Relaxed structures: La2Rh4Ge3Si

One point defect at a time was put into La2Rh4Ge3Si: Ge vacancy (5-fold site); La vacancy. The perfect cell has 30 atoms. Its lattice was held, and the atoms relaxed.

La2Rh4Ge3Si (P-4m2), relaxed in r2SCAN:
{"group": "P-4m2", "cell": {"a": 4.268, "c": 10.08}, "sites": [["Ge", "1c", 0.5, 0.5, 0.5], ["Ge", "2g", 0, 0.5, 0.1288], ["La", "2g", 0, 0.5, 0.7421], ["Rh", "1a", 0, 0, 0], ["Rh", "1b", 0.5, 0.5, 0], ["Rh", "2g", 0, 0.5, 0.3777], ["Si", "1d", 0, 0, 0.5]]}

La2Rh4Ge3Si (P-4m2), relaxed in PBEsol:
{"group": "P-4m2", "cell": {"a": 4.235, "c": 10.008}, "sites": [["Ge", "1c", 0.5, 0.5, 0.5], ["Ge", "2g", 0, 0.5, 0.1299], ["La", "2g", 0, 0.5, 0.7429], ["Rh", "1a", 0, 0, 0], ["Rh", "1b", 0.5, 0.5, 0], ["Rh", "2g", 0, 0.5, 0.3772], ["Si", "1d", 0, 0, 0.5]]}

A neutral Ge vacancy (5-fold site) in La2Rh4Ge3Si (P-4m2), 30-atom cell, relaxed in r2SCAN:
29
Lattice="4.2685 4.2685 0 -8.537 4.2685 0 0 0 10.0799" pbc="T T T"
Rh -0.004 0.023 0.01
Rh -2.113 2.13 0.011
Rh 2.113 2.138 0.011
Rh 0.004 4.246 0.01
Rh -4.268 4.268 0.007
Rh -2.134 6.403 0.007
Ge 2.134 4.268 1.239
Ge -2.111 4.245 1.274
Ge -6.426 4.292 1.274
La -4.308 2.172 2.507
La -4.229 6.365 2.507
La 0 2.134 2.605
Rh -2.12 4.25 3.827
Rh -6.417 4.287 3.827
Rh 2.134 4.268 3.759
Ge -2.308 2.102 5.044
Si 0.027 4.428 5.035
Ge -6.229 6.435 5.044
Si -4.295 8.377 5.035
Si -4.268 4.268 5.075
Ge -2.134 6.403 5.05
Rh 0 2.134 5.85
Rh -4.342 2.19 6.388
Rh -4.195 6.347 6.388
La -1.98 4.112 7.555
La 2.134 4.268 7.572
La -6.557 4.425 7.555
Ge -4.278 6.413 8.86
Ge 0.009 6.393 8.86

A neutral Ge vacancy (5-fold site) in La2Rh4Ge3Si (P-4m2), 30-atom cell, relaxed in PBEsol:
29
Lattice="4.2348 4.2348 0 -8.4697 4.2348 0 0 0 10.0077" pbc="T T T"
Rh -4.235 4.235 0.003
Rh -2.117 6.352 0.003
Ge 2.117 4.235 1.234
Ge -2.099 4.217 1.273
Ge -6.37 4.253 1.273
La -4.248 2.128 2.49
La -4.221 6.342 2.49
La 0 2.117 2.577
Rh 2.117 4.235 3.729
Rh -6.359 4.247 3.782
Rh -2.111 4.223 3.782
Ge -2.222 2.091 5.009
Si -4.235 4.235 5.033
Si 0.022 4.326 5.002
Ge -6.247 6.379 5.009
Ge -2.117 6.352 5.014
Si -4.257 8.379 5.002
Rh 0 2.117 6
Rh -4.281 2.149 6.316
Rh -4.189 6.32 6.316
La -2.01 4.124 7.503
La 2.117 4.235 7.526
La -6.46 4.345 7.503
Ge 0.015 6.336 8.78
Ge -4.25 6.368 8.78
Rh -0.001 0.054 9.995
Rh -2.065 2.116 9.996
Rh 2.065 2.119 9.996
Rh 0.001 4.181 9.995

A neutral La vacancy in La2Rh4Ge3Si (P-4m2), 30-atom cell, relaxed in r2SCAN:
29
Lattice="4.2685 4.2685 0 -8.537 4.2685 0 0 0 10.0799" pbc="T T T"
Rh -2.137 2.141 0.028
Rh -8.531 4.266 0.031
Rh -0.006 4.271 0.031
Rh -6.4 6.396 0.028
Ge -6.404 4.269 1.298
Ge -2.133 4.268 1.298
Ge 2.134 4.268 1.283
La -4.257 2.13 2.59
La -4.28 6.407 2.59
Rh -2.08 4.234 3.805
Rh -6.457 4.303 3.805
Rh 2.134 4.268 3.789
Si -0.032 0.063 5.03
Ge -2.05 2.11 5.011
Ge 2.05 2.158 5.011
Si 0.032 4.205 5.03
Si -4.268 4.268 4.999
Ge -2.134 6.403 5.009
Rh -4.24 2.124 6.225
Rh -4.297 6.413 6.225
Rh 0 2.134 6.361
La -6.404 4.265 7.476
La -2.132 4.272 7.476
La 2.134 4.268 7.524
Ge -4.281 6.414 8.794
Ge 0.012 6.391 8.794
Ge 0 2.134 8.853
Rh -4.268 4.268 10.067
Rh -2.134 6.403 10.067

A neutral La vacancy in La2Rh4Ge3Si (P-4m2), 30-atom cell, relaxed in PBEsol:
29
Lattice="4.2348 4.2348 0 -8.4697 4.2348 0 0 0 10.0077" pbc="T T T"
Rh -2.12 2.122 0.02
Rh -8.465 4.232 0.022
Rh -0.004 4.238 0.022
Rh -6.349 6.347 0.02
Ge -6.357 4.239 1.302
Ge -2.113 4.231 1.302
Ge 2.117 4.235 1.288
La -4.23 2.12 2.56
La -4.24 6.35 2.56
Rh -2.067 4.203 3.775
Rh 2.117 4.235 3.76
Rh -6.403 4.267 3.775
Si -0.03 0.043 4.998
Ge -2.052 2.096 4.978
Ge 2.052 2.139 4.978
Si -4.235 4.235 4.962
Si 0.03 4.192 4.998
Ge -2.117 6.352 4.975
Rh -4.213 2.115 6.196
Rh -4.257 6.355 6.196
Rh 0 2.117 6.306
La -6.358 4.235 7.432
La -2.112 4.235 7.432
La 2.117 4.235 7.476
Ge 0.009 6.344 8.717
Ge -4.244 6.36 8.717
Ge 0 2.117 8.772
Rh -4.235 4.235 9.998
Rh -2.117 6.352 9.999
